Relaxed structures: BiSO

One point defect at a time was put into BiSO: O vacancy; S vacancy; Bi vacancy. The perfect cell has 30 atoms. Its lattice was held, and the atoms relaxed.

BiSO (I4/mmm), relaxed in r2SCAN+D3(BJ):
{"group": "I4/mmm", "cell": {"a": 3.913, "c": 14.577}, "sites": [["Bi", "4e", 0, 0, 0.1628], ["O", "4d", 0, 0.5, 0.25], ["S", "4e", 0, 0, 0.4293]]}

A neutral O vacancy in BiSO (I4/mmm), 30-atom cell, relaxed in r2SCAN:
{"group": "I-4", "cell": {"a": 8.786, "c": 14.69}, "sites": [["Bi", "4e", 0, 0, 0.164], ["Bi", "8g", 0.0994, 0.7002, 0.3361], ["Bi", "8g", 0.1005, 0.6992, 0.6639], ["O", "2c", 0, 0.5, 0.25], ["O", "8g", 0.1014, 0.1936, 0.7497], ["O", "8g", 0.1025, 0.2012, 0.2506], ["S", "4e", 0, 0, 0.4298], ["S", "8g", 0.1003, 0.6971, 0.929], ["S", "8g", 0.1043, 0.7021, 0.0699]]}

A neutral O vacancy in BiSO (I4/mmm), 30-atom cell, relaxed in PBEsol:
{"group": "I-4", "cell": {"a": 8.741, "c": 14.546}, "sites": [["Bi", "4e", 0, 0, 0.1628], ["Bi", "8g", 0.0999, 0.699, 0.6623], ["Bi", "8g", 0.1, 0.6998, 0.3375], ["O", "2c", 0, 0.5, 0.25], ["O", "8g", 0.1012, 0.1958, 0.7498], ["O", "8g", 0.1017, 0.2008, 0.2509], ["S", "4e", 0, 0, 0.4289], ["S", "8g", 0.0995, 0.6971, 0.9285], ["S", "8g", 0.1041, 0.7021, 0.0711]]}

A neutral O vacancy in BiSO (I4/mmm), 30-atom cell, relaxed in r2SCAN+D3(BJ):
{"group": "I-4", "cell": {"a": 8.749, "c": 14.577}, "sites": [["Bi", "4e", 0, 0, 0.1631], ["Bi", "8g", 0.0993, 0.7001, 0.337], ["Bi", "8g", 0.1, 0.6988, 0.6634], ["O", "2c", 0, 0.5, 0.25], ["O", "8g", 0.1015, 0.1938, 0.7497], ["O", "8g", 0.1024, 0.2011, 0.2506], ["S", "4e", 0, 0, 0.4294], ["S", "8g", 0.1001, 0.6973, 0.9288], ["S", "8g", 0.1043, 0.7022, 0.0704]]}

A neutral S vacancy in BiSO (I4/mmm), 30-atom cell, relaxed in r2SCAN:
{"group": "I4", "cell": {"a": 8.786, "c": 14.69}, "sites": [["Bi", "2a", 0, 0, 0.4324], ["Bi", "2a", 0, 0, 0.7591], ["Bi", "8c", 0.0968, 0.6927, 0.2673], ["Bi", "8c", 0.0996, 0.7137, 0.9411], ["O", "4b", 0, 0.5, 0.3495], ["O", "8c", 0.0984, 0.2037, 0.8478], ["O", "8c", 0.1021, 0.1972, 0.3484], ["S", "2a", 0, 0, 0.0313], ["S", "8c", 0.0981, 0.696, 0.5283], ["S", "8c", 0.101, 0.703, 0.6688]]}

A neutral S vacancy in BiSO (I4/mmm), 30-atom cell, relaxed in PBEsol:
{"group": "I4", "cell": {"a": 8.741, "c": 14.546}, "sites": [["Bi", "2a", 0, 0, 0.4338], ["Bi", "2a", 0, 0, 0.7585], ["Bi", "8c", 0.0974, 0.6926, 0.2657], ["Bi", "8c", 0.0997, 0.7128, 0.9422], ["O", "4b", 0, 0.5, 0.3505], ["O", "8c", 0.098, 0.2035, 0.8477], ["O", "8c", 0.1025, 0.1978, 0.3482], ["S", "2a", 0, 0, 0.0325], ["S", "8c", 0.0971, 0.6962, 0.5274], ["S", "8c", 0.101, 0.7028, 0.6696]]}

A neutral S vacancy in BiSO (I4/mmm), 30-atom cell, relaxed in r2SCAN+D3(BJ):
{"group": "I4", "cell": {"a": 8.749, "c": 14.577}, "sites": [["Bi", "2a", 0, 0, 0.2332], ["Bi", "2a", 0, 0, 0.5586], ["Bi", "8c", 0.0968, 0.6934, 0.0662], ["Bi", "8c", 0.0992, 0.7132, 0.7417], ["O", "4b", 0, 0.5, 0.1493], ["O", "8c", 0.0985, 0.2036, 0.6478], ["O", "8c", 0.1019, 0.1975, 0.1483], ["S", "2a", 0, 0, 0.8347], ["S", "8c", 0.0973, 0.6962, 0.3278], ["S", "8c", 0.1003, 0.7027, 0.4691]]}

A neutral Bi vacancy in BiSO (I4/mmm), 30-atom cell, spin-polarized, relaxed in r2SCAN:
{"group": "I4", "cell": {"a": 8.786, "c": 14.69}, "sites": [["Bi", "2a", 0, 0, 0.7689], ["Bi", "8c", 0.0962, 0.7047, 0.2691], ["Bi", "8c", 0.1062, 0.6985, 0.9356], ["O", "4b", 0, 0.5, 0.3557], ["O", "8c", 0.0916, 0.201, 0.8528], ["O", "8c", 0.1133, 0.219, 0.342], ["S", "2a", 0, 0, 0.0385], ["S", "2a", 0, 0, 0.1776], ["S", "8c", 0.0895, 0.7259, 0.5284], ["S", "8c", 0.1053, 0.7029, 0.6636]]}

A neutral Bi vacancy in BiSO (I4/mmm), 30-atom cell, spin-polarized, relaxed in PBEsol (doubtful):
{"group": "I4", "cell": {"a": 8.741, "c": 14.546}, "sites": [["Bi", "2a", 0, 0, 0.7664], ["Bi", "8c", 0.0964, 0.7038, 0.2676], ["Bi", "8c", 0.1062, 0.6982, 0.9377], ["O", "4b", 0, 0.5, 0.3552], ["O", "8c", 0.0906, 0.2022, 0.852], ["O", "8c", 0.112, 0.2176, 0.3427], ["S", "2a", 0, 0, 0.0361], ["S", "2a", 0, 0, 0.1763], ["S", "8c", 0.0944, 0.7071, 0.5274], ["S", "8c", 0.1057, 0.6992, 0.6657]]}

A neutral Bi vacancy in BiSO (I4/mmm), 30-atom cell, spin-polarized, relaxed in r2SCAN+D3(BJ):
{"group": "I4", "cell": {"a": 8.749, "c": 14.577}, "sites": [["Bi", "2a", 0, 0, 0.5678], ["Bi", "8c", 0.0967, 0.7046, 0.0685], ["Bi", "8c", 0.1066, 0.6983, 0.7365], ["O", "4b", 0, 0.5, 0.1555], ["O", "8c", 0.0927, 0.2008, 0.6533], ["O", "8c", 0.1127, 0.2183, 0.1425], ["S", "2a", 0, 0, 0.838], ["S", "2a", 0, 0, 0.9779], ["S", "8c", 0.0873, 0.7346, 0.3277], ["S", "8c", 0.1049, 0.7038, 0.4633]]}
